Relaxed structures: La2Ru2GeSi

Hydrostatic pressure was applied to La2Ru2GeSi. The atoms and the lattice relaxed at each pressure.

La2Ru2GeSi (P4mm), relaxed in LDA (Quantum ESPRESSO):
{"group": "P4mm", "cell": {"a": 4.217, "c": 6.948}, "sites": [["Ge", "1a", 0, 0, 0.5025], ["La", "1a", 0, 0, 0.0036], ["La", "1b", 0.5, 0.5, 0.3699], ["Ru", "2c", 0, 0.5, 0.6905], ["Si", "1b", 0.5, 0.5, 0.856]]}

La2Ru2GeSi (P4mm), relaxed in MS-PBEl (VASP):
{"group": "P4mm", "cell": {"a": 4.269, "c": 7.171}, "sites": [["Ge", "1a", 0, 0, 0.5075], ["La", "1a", 0, 0, 0.9962], ["La", "1b", 0.5, 0.5, 0.3775], ["Ru", "2c", 0, 0.5, 0.6899], ["Si", "1b", 0.5, 0.5, 0.8517]]}

La2Ru2GeSi (P4mm), at 2 GPa, relaxed in r2SCAN (our DFT code):
{"group": "P4mm", "cell": {"a": 4.271, "c": 7.004}, "sites": [["Ge", "1a", 0, 0, 0.5041], ["La", "1a", 0, 0, 0.002], ["La", "1b", 0.5, 0.5, 0.3712], ["Ru", "2c", 0, 0.5, 0.6907], ["Si", "1b", 0.5, 0.5, 0.854]]}

La2Ru2GeSi (P4mm), at 2 GPa, relaxed in PBEsol (our DFT code):
{"group": "P4mm", "cell": {"a": 4.226, "c": 6.91}, "sites": [["Ge", "1a", 0, 0, 0.5002], ["La", "1a", 0, 0, 0.0055], ["La", "1b", 0.5, 0.5, 0.3673], ["Ru", "2c", 0, 0.5, 0.6907], ["Si", "1b", 0.5, 0.5, 0.8584]]}

La2Ru2GeSi (P4mm), at 2 GPa, relaxed in r2SCAN+SOC (our DFT code):
{"group": "P4mm", "cell": {"a": 4.271, "c": 7.001}, "sites": [["Ge", "1a", 0, 0, 0.5039], ["La", "1a", 0, 0, 0.0021], ["La", "1b", 0.5, 0.5, 0.3712], ["Ru", "2c", 0, 0.5, 0.6907], ["Si", "1b", 0.5, 0.5, 0.8542]]}

La2Ru2GeSi (P4mm), at 2 GPa, relaxed in HSE06 (our DFT code):
{"group": "P4mm", "cell": {"a": 4.253, "c": 7.027}, "sites": [["Ge", "1a", 0, 0, 0.5078], ["La", "1a", 0, 0, 0.001], ["La", "1b", 0.5, 0.5, 0.3719], ["Ru", "2c", 0, 0.5, 0.6908], ["Si", "1b", 0.5, 0.5, 0.8504]]}

La2Ru2GeSi (P4mm), at 4 GPa, relaxed in r2SCAN (our DFT code):
{"group": "P4mm", "cell": {"a": 4.251, "c": 6.91}, "sites": [["Ge", "1a", 0, 0, 0.5017], ["La", "1a", 0, 0, 0.0052], ["La", "1b", 0.5, 0.5, 0.3675], ["Ru", "2c", 0, 0.5, 0.6909], ["Si", "1b", 0.5, 0.5, 0.8566]]}

La2Ru2GeSi (P4mm), at 4 GPa, relaxed in r2SCAN+SOC (our DFT code):
{"group": "P4mm", "cell": {"a": 4.252, "c": 6.904}, "sites": [["Ge", "1a", 0, 0, 0.5014], ["La", "1a", 0, 0, 0.0052], ["La", "1b", 0.5, 0.5, 0.3676], ["Ru", "2c", 0, 0.5, 0.6909], ["Si", "1b", 0.5, 0.5, 0.8568]]}

La2Ru2GeSi (P4mm), at 4 GPa, relaxed in HSE06 (our DFT code):
{"group": "P4mm", "cell": {"a": 4.235, "c": 6.921}, "sites": [["Ge", "1a", 0, 0, 0.5051], ["La", "1a", 0, 0, 0.0043], ["La", "1b", 0.5, 0.5, 0.368], ["Ru", "2c", 0, 0.5, 0.691], ["Si", "1b", 0.5, 0.5, 0.8534]]}

La2Ru2GeSi (P4mm), at 6 GPa, relaxed in r2SCAN (our DFT code):
{"group": "P4mm", "cell": {"a": 4.232, "c": 6.833}, "sites": [["Ge", "1a", 0, 0, 0.4997], ["La", "1a", 0, 0, 0.0078], ["La", "1b", 0.5, 0.5, 0.3645], ["Ru", "2c", 0, 0.5, 0.691], ["Si", "1b", 0.5, 0.5, 0.8587]]}

La2Ru2GeSi (P4mm), at 6 GPa, relaxed in PBEsol (our DFT code):
{"group": "P4mm", "cell": {"a": 4.187, "c": 6.763}, "sites": [["Ge", "1a", 0, 0, 0.4962], ["La", "1a", 0, 0, 0.0106], ["La", "1b", 0.5, 0.5, 0.3613], ["Ru", "2c", 0, 0.5, 0.6909], ["Si", "1b", 0.5, 0.5, 0.8628]]}

La2Ru2GeSi (P4mm), at 6 GPa, relaxed in r2SCAN+SOC (our DFT code):
{"group": "P4mm", "cell": {"a": 4.233, "c": 6.827}, "sites": [["Ge", "1a", 0, 0, 0.4996], ["La", "1a", 0, 0, 0.0078], ["La", "1b", 0.5, 0.5, 0.3645], ["Ru", "2c", 0, 0.5, 0.691], ["Si", "1b", 0.5, 0.5, 0.8589]]}

La2Ru2GeSi (P4mm), at 6 GPa, relaxed in HSE06 (our DFT code):
{"group": "P4mm", "cell": {"a": 4.216, "c": 6.841}, "sites": [["Ge", "1a", 0, 0, 0.503], ["La", "1a", 0, 0, 0.0069], ["La", "1b", 0.5, 0.5, 0.3649], ["Ru", "2c", 0, 0.5, 0.6911], ["Si", "1b", 0.5, 0.5, 0.8557]]}

La2Ru2GeSi (P4mm), at 8 GPa, relaxed in r2SCAN (our DFT code):
{"group": "P4mm", "cell": {"a": 4.213, "c": 6.769}, "sites": [["Ge", "1a", 0, 0, 0.4982], ["La", "1a", 0, 0, 0.0101], ["La", "1b", 0.5, 0.5, 0.3619], ["Ru", "2c", 0, 0.5, 0.6911], ["Si", "1b", 0.5, 0.5, 0.8605]]}

La2Ru2GeSi (P4mm), at 8 GPa, relaxed in PBEsol (our DFT code):
{"group": "P4mm", "cell": {"a": 4.169, "c": 6.702}, "sites": [["Ge", "1a", 0, 0, 0.4947], ["La", "1a", 0, 0, 0.0128], ["La", "1b", 0.5, 0.5, 0.3587], ["Ru", "2c", 0, 0.5, 0.691], ["Si", "1b", 0.5, 0.5, 0.8645]]}

La2Ru2GeSi (P4mm), at 8 GPa, relaxed in LDA (Quantum ESPRESSO):
{"group": "P4mm", "cell": {"a": 4.141, "c": 6.667}, "sites": [["Ge", "1a", 0, 0, 0.4947], ["La", "1a", 0, 0, 0.0135], ["La", "1b", 0.5, 0.5, 0.3584], ["Ru", "2c", 0, 0.5, 0.6909], ["Si", "1b", 0.5, 0.5, 0.8644]]}

La2Ru2GeSi (P4mm), at 8 GPa, relaxed in r2SCAN+SOC (our DFT code):
{"group": "P4mm", "cell": {"a": 4.215, "c": 6.764}, "sites": [["Ge", "1a", 0, 0, 0.4981], ["La", "1a", 0, 0, 0.01], ["La", "1b", 0.5, 0.5, 0.362], ["Ru", "2c", 0, 0.5, 0.6911], ["Si", "1b", 0.5, 0.5, 0.8606]]}

La2Ru2GeSi (P4mm), at 8 GPa, relaxed in HSE06 (our DFT code):
{"group": "P4mm", "cell": {"a": 4.198, "c": 6.776}, "sites": [["Ge", "1a", 0, 0, 0.5012], ["La", "1a", 0, 0, 0.009], ["La", "1b", 0.5, 0.5, 0.3625], ["Ru", "2c", 0, 0.5, 0.6913], ["Si", "1b", 0.5, 0.5, 0.8576]]}
